Relaxed structures: ZrAlB4

In ZrAlB4, one B atom in 16 (site 1 of 2) was replaced by C or O. All runs used one cell of 24 atoms, in which the atoms and the lattice relaxed.

C substituting for B (site 1 of 2) in ZrAlB4 (Pmmm), 1 in 16, relaxed in PBE (VASP):
{"group": "Fmm2", "cell": {"a": 6.972, "b": 12.304, "c": 10.539}, "sites": [["Al", "8b", 0.25, 0.25, 0.2497], ["Al", "8d", 0.2424, 0, 0.7451], ["B", "4a", 0, 0, 0.0862], ["B", "4a", 0, 0, 0.5809], ["B", "4a", 0, 0, 0.9126], ["B", "8c", 0, 0.1185, 0.3356], ["B", "8c", 0, 0.1225, 0.1722], ["B", "8c", 0, 0.1246, 0.6665], ["B", "8c", 0, 0.1252, 0.8292], ["B", "8c", 0, 0.2485, 0.4141], ["B", "8c", 0, 0.2493, 0.0886], ["C", "4a", 0, 0, 0.4183], ["Zr", "16e", 0.2478, 0.1252, 0]]}

O substituting for B (site 1 of 2) in ZrAlB4 (Pmmm), 1 in 16, relaxed in PBE (VASP):
24
Lattice="-0.038 3.3937 5.3785 0.006 -3.5055 5.4481 6.2794 -3.4905 0.0163" pbc="T T T"
B 3.142 -1.735 1.797
Zr 1.54 0.011 2.633
Zr 4.77 -3.395 2.782
B 6.262 -5.296 3.641
B 3.091 -1.712 3.633
O 0.348 0.792 4.235
B 4.668 -5.153 4.537
B 1.55 -1.774 4.468
B 4.48 -1.5 4.63
B 1.521 1.691 4.555
Al 3.112 -3.368 5.409
Al 3.054 0.051 5.424
Al 6.114 -3.687 5.643
B 1.555 -1.754 6.205
B 4.668 -5.257 6.294
B 4.649 -1.765 6.317
B 1.566 1.71 6.287
B 6.268 -5.358 7.023
B 3.106 -1.776 7.208
B 6.232 -1.842 7.177
Zr 1.536 -0.081 8.066
Zr 4.678 -3.551 8.169
B 3.062 -1.782 9.03
Al 6.196 -3.616 10.751
